Relaxed structures: MgAl2O4

The amount of C in MgAl2O4 was varied, by putting it in place of one O atom (next to 3 Al) in cells of 70, 42 and 28 atoms. In each cell the atoms and the lattice relaxed.

C substituting for O (next to 3 Al) in MgAl2O4 (Cmcm), 2.5% C, spin-polarized, relaxed in HSE06:
70
Lattice="-6.9741 4.5864 -0.008 -6.9741 -4.5864 0.008 0 -0.0162 9.3747" pbc="T T T"
O -8.374 -0.003 0.008
O -5.579 -0.011 0.001
O -2.785 -0.003 0.008
Al -9.761 -1.242 0.69
Al -6.972 -1.242 0.68
Al -4.187 -1.242 0.68
Al -8.372 3.344 0.682
Al -5.579 3.336 0.674
O -8.366 -2.481 1.026
O -5.579 -2.483 1.024
O -9.767 2.105 1.018
O -6.978 2.106 1.033
O -4.18 2.106 1.033
O -12.553 -0.431 2.31
O -9.767 -0.449 2.34
O -6.975 -0.449 2.337
O -4.184 -0.449 2.337
O -1.391 -0.449 2.34
Mg -8.371 1.003 2.33
Mg -2.787 1.003 2.33
Mg -6.979 -3.562 2.358
Mg -11.153 1.025 2.35
Mg -5.579 0.995 2.379
O -8.35 -2.475 3.639
O -5.579 -2.48 3.646
O -9.782 2.112 3.631
O -6.975 2.124 3.662
O -4.183 2.124 3.662
Al -5.579 3.375 3.932
Al -9.747 -1.242 4.004
Al -6.96 -1.23 4.002
Al -4.199 -1.23 4.002
Al -8.386 3.345 3.996
O -6.971 -4.579 4.661
O -11.162 0.007 4.653
O -8.373 0.008 4.671
O -5.579 -0.007 4.675
O -2.785 0.008 4.671
Al -8.329 -3.357 5.36
Al -5.579 -3.367 5.368
Al -9.804 1.229 5.352
Al -7.068 1.245 5.405
Al -4.091 1.245 5.405
O -9.668 -2.114 5.708
O -6.953 -2.122 5.71
O -4.205 -2.122 5.71
O -8.465 2.472 5.7
C -5.579 2.464 5.881
Mg -8.367 -1.049 7.019
Mg -5.579 -1.02 6.994
Mg -2.791 -1.049 7.019
O -12.553 0.437 7.026
O -9.755 0.439 7.021
O -6.999 0.398 7.046
O -4.16 0.398 7.046
O -1.403 0.439 7.021
Mg -11.114 -0.994 7.141
Mg -7.018 3.592 7.133
O -6.979 -2.134 8.346
O -4.18 -2.134 8.346
O -8.365 2.453 8.344
O -9.767 -2.134 8.352
O -5.579 2.43 8.367
Al -8.372 -3.367 8.693
Al -5.579 -3.357 8.69
Al -9.76 1.219 8.685
Al -6.977 1.198 8.696
Al -4.181 1.198 8.696
O -11.157 -0.035 9.341
O -6.976 4.552 9.333

C substituting for O (next to 3 Al) in MgAl2O4 (Cmcm), 2.5% C, spin-polarized, relaxed in PBEsol:
70
Lattice="-7.0033 4.6045 -0.0071 -7.0033 -4.6045 0.0071 0 -0.0145 9.3944" pbc="T T T"
O -8.409 -0.004 0.007
O -5.603 -0.012 0.001
O -2.796 -0.004 0.007
Al -9.802 -1.247 0.691
Al -7.001 -1.246 0.683
Al -4.204 -1.246 0.683
Al -8.407 3.358 0.684
Al -5.603 3.354 0.679
O -8.401 -2.495 1.031
O -5.603 -2.497 1.031
O -9.807 2.109 1.024
O -7.005 2.111 1.036
O -4.2 2.111 1.036
O -12.606 -0.433 2.321
O -9.808 -0.45 2.345
O -7.004 -0.449 2.342
O -4.201 -0.449 2.342
O -1.397 -0.45 2.345
Mg -8.407 1.008 2.338
Mg -2.798 1.008 2.338
Mg -7.008 -3.577 2.361
Mg -11.201 1.028 2.354
Mg -5.603 1.001 2.38
O -8.386 -2.488 3.644
O -9.823 2.117 3.637
O -5.603 -2.492 3.652
O -7.007 2.128 3.665
O -4.199 2.128 3.665
Al -9.787 -1.245 4.012
Al -6.991 -1.233 4.01
Al -4.215 -1.233 4.01
Al -8.421 3.36 4.005
Al -5.603 3.384 3.953
O -7.002 -4.596 4.672
O -11.206 0.009 4.665
O -8.408 0.009 4.681
O -5.603 -0.005 4.685
O -2.798 0.009 4.681
Al -8.368 -3.369 5.372
Al -5.603 -3.377 5.378
Al -9.841 1.235 5.365
Al -7.089 1.253 5.417
Al -4.116 1.253 5.417
O -9.711 -2.116 5.723
O -6.984 -2.125 5.726
O -4.222 -2.125 5.726
O -8.498 2.489 5.716
C -5.603 2.481 5.891
Mg -8.402 -1.053 7.035
Mg -2.803 -1.053 7.035
Mg -5.603 -1.027 7.014
O -12.606 0.44 7.039
O -9.795 0.441 7.036
O -1.411 0.441 7.036
Mg -11.16 -1.001 7.137
O -7.027 0.4 7.061
O -4.178 0.4 7.061
Mg -7.049 3.603 7.13
O -9.808 -2.137 8.366
O -7.007 -2.137 8.36
O -4.199 -2.137 8.36
O -5.603 2.443 8.377
O -8.401 2.468 8.359
Al -8.407 -3.38 8.711
Al -5.603 -3.372 8.709
Al -9.802 1.225 8.704
Al -7.007 1.205 8.713
Al -4.198 1.205 8.713
O -11.205 -0.032 9.364
O -7.004 4.572 9.357

C substituting for O (next to 3 Al) in MgAl2O4 (Cmcm), 2.5% C, spin-polarized, relaxed in r2SCAN:
70
Lattice="-6.9819 4.5924 -0.0078 -6.9819 -4.5924 0.0078 0 -0.0158 9.3872" pbc="T T T"
O -8.383 -0.004 0.007
O -5.586 -0.011 0.002
O -2.788 -0.004 0.007
Al -9.771 -1.243 0.692
Al -6.98 -1.243 0.683
Al -4.191 -1.243 0.683
Al -8.382 3.35 0.684
Al -5.586 3.343 0.677
O -8.375 -2.484 1.028
O -5.586 -2.486 1.027
O -9.778 2.108 1.021
O -6.986 2.11 1.034
O -4.185 2.11 1.034
O -12.567 -0.432 2.315
O -9.778 -0.448 2.343
O -6.983 -0.448 2.34
O -4.188 -0.448 2.34
O -1.393 -0.448 2.343
Mg -8.381 1.008 2.335
Mg -2.79 1.008 2.335
Mg -6.987 -3.564 2.362
Mg -11.166 1.028 2.354
Mg -5.586 1 2.378
O -8.36 -2.477 3.643
O -9.793 2.115 3.635
O -5.586 -2.482 3.65
O -6.985 2.127 3.664
O -4.186 2.127 3.664
Al -5.586 3.377 3.941
Al -9.757 -1.242 4.008
Al -6.968 -1.229 4.006
Al -4.203 -1.229 4.006
Al -8.396 3.351 4
O -6.98 -4.584 4.667
O -11.173 0.008 4.659
O -8.382 0.008 4.678
O -5.586 -0.008 4.681
O -2.789 0.008 4.678
Al -8.34 -3.362 5.369
Al -5.586 -3.371 5.375
Al -9.813 1.23 5.361
Al -7.072 1.248 5.413
Al -4.099 1.248 5.413
O -9.679 -2.116 5.717
O -6.961 -2.125 5.719
O -4.21 -2.125 5.719
O -8.474 2.476 5.709
C -5.586 2.468 5.887
Mg -8.376 -1.053 7.028
Mg -2.795 -1.053 7.028
Mg -5.586 -1.026 7.004
O -12.567 0.436 7.034
O -9.766 0.438 7.031
O -1.405 0.438 7.031
Mg -11.126 -1 7.146
O -7.006 0.398 7.055
O -4.165 0.398 7.055
Mg -7.027 3.592 7.138
O -9.778 -2.137 8.362
O -6.986 -2.137 8.356
O -4.185 -2.137 8.356
O -5.586 2.433 8.377
O -8.375 2.455 8.354
Al -8.382 -3.372 8.704
Al -5.586 -3.363 8.7
Al -9.771 1.22 8.696
Al -6.985 1.199 8.707
Al -4.186 1.199 8.707
O -6.983 4.558 9.346
O -11.17 -0.034 9.354

C substituting for O (next to 3 Al) in MgAl2O4 (Cmcm), 2.5% C, spin-polarized, relaxed in r2SCAN+D3(BJ):
70
Lattice="-6.9568 4.5764 -0.0072 -6.9568 -4.5764 0.0072 0 -0.0147 9.3511" pbc="T T T"
O -8.353 -0.004 0.006
O -5.565 -0.012 0
O -2.778 -0.004 0.006
Al -9.736 -1.238 0.689
Al -6.955 -1.237 0.68
Al -4.176 -1.237 0.68
Al -8.351 3.339 0.681
Al -5.565 3.332 0.675
O -8.345 -2.478 1.027
O -5.565 -2.48 1.025
O -9.743 2.099 1.02
O -6.96 2.1 1.033
O -4.171 2.1 1.033
O -12.522 -0.429 2.307
O -9.743 -0.445 2.334
O -6.958 -0.445 2.331
O -4.173 -0.445 2.331
O -1.388 -0.445 2.334
Mg -11.126 1.027 2.343
Mg -8.351 1.008 2.328
Mg -2.78 1.008 2.328
Mg -6.961 -3.549 2.35
Mg -5.565 1 2.372
O -8.331 -2.47 3.628
O -5.565 -2.474 3.634
O -9.757 2.107 3.621
O -6.96 2.117 3.647
O -4.171 2.117 3.647
Al -5.565 3.366 3.928
Al -9.723 -1.235 3.993
Al -6.944 -1.225 3.991
Al -4.187 -1.225 3.991
Al -8.364 3.341 3.986
O -6.955 -4.568 4.649
O -11.133 0.009 4.642
O -8.352 0.009 4.659
O -5.565 -0.004 4.662
O -2.779 0.009 4.659
Al -8.312 -3.35 5.348
Al -9.776 1.226 5.341
Al -5.565 -3.359 5.354
Al -7.044 1.241 5.389
Al -4.087 1.241 5.389
O -9.649 -2.105 5.698
O -6.937 -2.114 5.7
O -4.194 -2.114 5.7
O -8.439 2.471 5.691
C -5.565 2.464 5.861
Mg -8.345 -1.051 7.003
Mg -2.786 -1.051 7.003
Mg -5.565 -1.026 6.984
O -12.522 0.433 7.007
O -9.73 0.437 7.004
O -6.98 0.398 7.027
O -4.151 0.398 7.027
O -1.401 0.437 7.004
Mg -11.084 -0.999 7.115
Mg -7.004 3.577 7.108
O -9.743 -2.127 8.327
O -6.96 -2.127 8.321
O -4.171 -2.127 8.321
O -8.345 2.45 8.32
O -5.565 2.428 8.341
Al -8.352 -3.361 8.67
Al -5.565 -3.353 8.668
Al -9.736 1.216 8.663
Al -6.96 1.195 8.673
Al -4.171 1.195 8.673
O -11.129 -0.032 9.319
O -6.958 4.544 9.312

C substituting for O (next to 3 Al) in MgAl2O4 (Cmcm), 4.17% C, spin-polarized, relaxed in HSE06:
42
Lattice="4.2029 -4.5914 0.0139 -4.2029 -4.5914 0.0139 0 0.0283 -9.3863" pbc="T T T"
O 1.401 -4.575 -9.366
Al -2.802 -5.818 -8.687
Al 0.005 -5.813 -8.687
Al 2.797 -5.813 -8.687
O 1.401 -7.052 -8.354
O -1.395 -7.051 -8.33
O -0.006 -2.46 -8.344
O -2.802 -4.999 -7.063
Mg -0.003 -8.138 -7.017
O -0.006 -5.015 -7.034
O 2.808 -5.015 -7.034
Mg 1.401 -3.578 -6.996
Mg -1.398 -3.547 -7.031
O -1.407 -7.026 -5.702
O 1.401 -7.05 -5.747
O 0.006 -2.435 -5.716
Al -2.802 -5.779 -5.434
Al 0.013 -5.802 -5.362
Al 2.789 -5.802 -5.362
O 0.004 -9.142 -4.709
O -1.405 -4.551 -4.723
O 1.401 -4.565 -4.7
Al -2.802 -3.355 -4.02
Al -0.082 -3.318 -3.975
Al 2.884 -3.318 -3.975
O 0.07 -6.691 -3.664
O -1.471 -2.1 -3.678
C 1.401 -2.094 -3.497
Mg 1.401 -5.593 -2.423
O -0.009 -4.16 -2.326
O 2.811 -4.16 -2.326
O -2.802 -4.145 -2.342
Mg -1.361 -5.585 -2.21
Mg -0.04 -0.994 -2.224
O -0.008 -6.72 -1.01
O -1.393 -2.128 -1.024
O 1.401 -2.142 -0.995
Al 0.002 -3.374 -0.665
Al 2.8 -3.374 -0.665
Al -2.802 -3.344 -0.691
O -1.4 -4.614 -0.014
O -0.001 -0.023 -0.028

C substituting for O (next to 3 Al) in MgAl2O4 (Cmcm), 4.17% C, spin-polarized, relaxed in PBEsol:
42
Lattice="4.2207 -4.609 0.0124 -4.2207 -4.609 0.0124 0 0.0252 -9.4048" pbc="T T T"
O 1.407 -4.597 -9.388
Al -2.814 -5.841 -8.702
Al 0.005 -5.838 -8.705
Al 2.809 -5.838 -8.705
O 1.407 -7.086 -8.368
O -0.004 -2.475 -8.36
O -1.403 -7.084 -8.348
O -2.814 -5.022 -7.071
Mg -0.001 -8.174 -7.033
O -0.006 -5.036 -7.05
O 2.82 -5.036 -7.05
Mg -1.405 -3.565 -7.046
Mg 1.407 -3.592 -7.01
O 1.407 -7.083 -5.761
O -1.41 -7.06 -5.721
O 0.003 -2.451 -5.733
Al -2.814 -5.809 -5.433
Al 0.013 -5.824 -5.375
Al 2.801 -5.824 -5.375
O 0.002 -9.179 -4.719
O -1.409 -4.57 -4.731
O 1.407 -4.582 -4.715
Al -2.814 -3.366 -4.029
Al -0.075 -3.328 -3.981
Al 2.888 -3.328 -3.981
O 0.07 -6.712 -3.669
O -1.477 -2.103 -3.682
C 1.407 -2.099 -3.505
Mg 1.407 -5.62 -2.413
O -2.814 -4.161 -2.35
O -0.007 -4.178 -2.331
O 2.821 -4.178 -2.331
Mg -0.039 -1.003 -2.251
Mg -1.368 -5.612 -2.238
O -0.006 -6.742 -1.018
O -1.401 -2.133 -1.03
O 1.407 -2.148 -1.004
Al -2.814 -3.362 -0.691
Al 0.001 -3.387 -0.669
Al 2.813 -3.387 -0.669
O -1.408 -4.63 -0.012
O 0.001 -0.021 -0.024

C substituting for O (next to 3 Al) in MgAl2O4 (Cmcm), 4.17% C, spin-polarized, relaxed in r2SCAN:
42
Lattice="4.2072 -4.5973 0.0133 -4.2072 -4.5973 0.0133 0 0.027 -9.3979" pbc="T T T"
O 1.402 -4.582 -9.379
Al -2.805 -5.825 -8.696
Al 0.005 -5.821 -8.697
Al 2.799 -5.821 -8.697
O 1.402 -7.062 -8.363
O -0.006 -2.464 -8.355
O -1.397 -7.061 -8.341
O -2.805 -5.006 -7.07
Mg -0.002 -8.148 -7.025
O -0.006 -5.022 -7.044
O 2.81 -5.022 -7.044
Mg -1.4 -3.55 -7.038
Mg 1.402 -3.58 -7.007
O 1.402 -7.058 -5.755
O -1.407 -7.036 -5.713
O 0.004 -2.439 -5.726
Al -2.805 -5.79 -5.438
Al 0.013 -5.808 -5.371
Al 2.792 -5.808 -5.371
O 0.003 -9.154 -4.716
O -1.406 -4.556 -4.73
O 1.402 -4.571 -4.709
Al -2.805 -3.359 -4.024
Al -0.078 -3.322 -3.979
Al 2.883 -3.322 -3.979
O 0.069 -6.7 -3.668
O -1.472 -2.102 -3.682
C 1.402 -2.097 -3.504
Mg 1.402 -5.605 -2.421
O -2.805 -4.151 -2.346
O -0.008 -4.167 -2.329
O 2.813 -4.167 -2.329
Mg -1.363 -5.596 -2.218
Mg -0.04 -0.999 -2.232
O -0.007 -6.729 -1.013
O -1.396 -2.131 -1.026
O 1.402 -2.145 -0.997
Al -2.805 -3.351 -0.692
Al 0.002 -3.38 -0.667
Al 2.803 -3.38 -0.667
O -1.402 -4.62 -0.014
O -0.001 -0.023 -0.028

C substituting for O (next to 3 Al) in MgAl2O4 (Cmcm), 4.17% C, spin-polarized, relaxed in r2SCAN+D3(BJ):
42
Lattice="4.1921 -4.5805 0.0128 -4.1921 -4.5805 0.0128 0 0.026 -9.3618" pbc="T T T"
O 1.397 -4.567 -9.346
Al -2.795 -5.804 -8.663
Al 0.005 -5.8 -8.664
Al 2.789 -5.8 -8.664
O -1.392 -7.038 -8.309
O 1.397 -7.04 -8.329
O -0.005 -2.457 -8.321
Mg -0.002 -8.116 -6.999
O -2.795 -4.988 -7.042
O -0.005 -5.003 -7.017
O 2.8 -5.003 -7.017
Mg 1.397 -3.564 -6.977
Mg -1.395 -3.536 -7.012
O -1.401 -7.013 -5.695
O 1.397 -7.034 -5.734
O 0.004 -2.433 -5.707
Al -2.795 -5.769 -5.415
Al 0.013 -5.786 -5.35
Al 2.782 -5.786 -5.35
O 0.003 -9.122 -4.698
O 1.397 -4.552 -4.692
O -1.401 -4.541 -4.711
Al -2.795 -3.346 -4.008
Al -0.076 -3.312 -3.966
Al 2.871 -3.312 -3.966
O 0.068 -6.673 -3.651
O -1.465 -2.092 -3.664
C 1.397 -2.088 -3.491
Mg 1.397 -5.59 -2.4
O -0.007 -4.152 -2.321
O 2.802 -4.152 -2.321
O -2.795 -4.139 -2.338
Mg -1.356 -5.58 -2.217
Mg -0.042 -0.999 -2.23
O -0.005 -6.703 -1.012
O -1.392 -2.122 -1.025
O 1.397 -2.135 -0.998
Al 0.001 -3.367 -0.665
Al 2.793 -3.367 -0.665
Al -2.795 -3.343 -0.688
O -1.397 -4.602 -0.013
O 0 -0.022 -0.026

C substituting for O (next to 3 Al) in MgAl2O4 (Cmcm), 6.25% C, spin-polarized, relaxed in HSE06:
28
Lattice="1.418 4.5989 -0.0226 -5.6351 -0.0112 0.007 2.8059 -0.0367 9.3898" pbc="T T T"
Al -2.817 3.331 0.659
Al 0.002 3.337 0.673
O -4.22 2.096 1.019
O -1.411 2.097 1.018
Mg -0.012 1.002 2.327
O 0.006 4.137 2.318
O -2.813 4.154 2.291
Mg -2.818 0.992 2.385
O -1.414 2.119 3.633
O 1.426 2.135 3.639
Al -2.803 3.376 3.924
Al 0.005 3.348 3.999
O -2.817 0.001 4.647
O 0.004 0.018 4.646
Al -1.352 1.233 5.375
Al 1.346 1.225 5.4
O -0.006 2.471 5.691
C -2.834 2.45 5.867
O -1.397 0.404 7.044
Mg -1.359 3.577 7.046
O 1.38 0.374 7.052
Mg 1.37 3.547 7.143
O -0.008 2.422 8.352
O 2.801 2.407 8.374
Al -1.418 1.193 8.703
Al 1.4 1.171 8.706
O 1.404 4.53 9.344
O -1.413 4.527 9.357

C substituting for O (next to 3 Al) in MgAl2O4 (Cmcm), 6.25% C, spin-polarized, relaxed in PBEsol:
28
Lattice="1.4097 4.6329 -0.0105 -5.6332 -0.0017 -0.0051 2.8252 -0.0232 9.4101" pbc="T T T"
Al -2.817 3.368 0.665
Al 0.001 3.371 0.684
O -4.223 2.119 1.022
O -1.41 2.118 1.025
Mg -0.006 1.013 2.346
O -2.817 4.194 2.301
O 0.003 4.175 2.332
Mg -2.812 1.01 2.374
O -1.413 2.138 3.637
O 1.423 2.145 3.648
Al -2.811 3.408 3.944
Al -0.001 3.38 4.012
O -2.82 -0.002 4.648
O -0.008 0.035 4.645
Al -1.363 1.238 5.392
Al 1.374 1.223 5.395
O 0.006 2.501 5.717
C -2.812 2.506 5.853
O -1.377 0.412 7.061
O 1.406 0.417 7.064
Mg -1.363 3.621 7.084
Mg 1.389 3.588 7.121
O 2.827 2.448 8.389
O 0.011 2.464 8.371
Al -1.395 1.218 8.717
Al 1.417 1.207 8.725
O -1.399 4.586 9.376
O 1.421 4.588 9.38

C substituting for O (next to 3 Al) in MgAl2O4 (Cmcm), 6.25% C, spin-polarized, relaxed in r2SCAN:
28
Lattice="1.4187 4.6048 -0.022 -5.6406 -0.0103 0.008 2.807 -0.0354 9.4013" pbc="T T T"
Al -2.82 3.336 0.664
Al 0.001 3.342 0.676
O -4.225 2.099 1.022
O -1.413 2.1 1.021
Mg -0.011 1.006 2.334
O 0.005 4.144 2.321
O -2.816 4.159 2.297
Mg -2.821 0.996 2.389
O -1.414 2.123 3.636
O 1.426 2.138 3.641
Al -2.806 3.38 3.933
Al 0.006 3.356 4.003
O -2.818 0.003 4.65
O 0.004 0.02 4.652
Al -1.357 1.238 5.383
Al 1.349 1.229 5.408
O -0.007 2.477 5.699
C -2.838 2.455 5.874
O -1.402 0.406 7.053
O 1.378 0.375 7.061
Mg 1.368 3.549 7.148
Mg -1.364 3.58 7.056
O -0.011 2.426 8.363
O 2.802 2.411 8.384
Al -1.422 1.194 8.714
Al 1.398 1.173 8.717
O -1.417 4.534 9.369
O 1.402 4.537 9.357

C substituting for O (next to 3 Al) in MgAl2O4 (Cmcm), 6.25% C, spin-polarized, relaxed in r2SCAN+D3(BJ):
28
Lattice="1.4126 4.5878 -0.021 -5.6201 -0.0091 0.008 2.7968 -0.0339 9.3646" pbc="T T T"
Al -2.81 3.326 0.662
Al 0.001 3.331 0.674
O -4.21 2.091 1.022
O -1.408 2.091 1.019
Mg -0.009 1.006 2.328
O -2.807 4.145 2.289
O 0.005 4.131 2.313
Mg -2.81 0.997 2.377
O -1.408 2.114 3.62
O 1.419 2.128 3.625
Al -2.796 3.368 3.921
Al 0.005 3.346 3.989
O -2.808 0.006 4.633
O 0.003 0.019 4.635
Al -1.353 1.234 5.362
Al 1.346 1.224 5.385
O -0.006 2.471 5.681
C -2.827 2.451 5.851
O -1.398 0.406 7.025
O 1.372 0.374 7.032
Mg -1.361 3.565 7.034
Mg 1.359 3.534 7.114
O -0.012 2.42 8.329
O 2.791 2.406 8.348
Al -1.417 1.191 8.681
Al 1.392 1.17 8.682
O -1.413 4.519 9.332
O 1.396 4.523 9.323
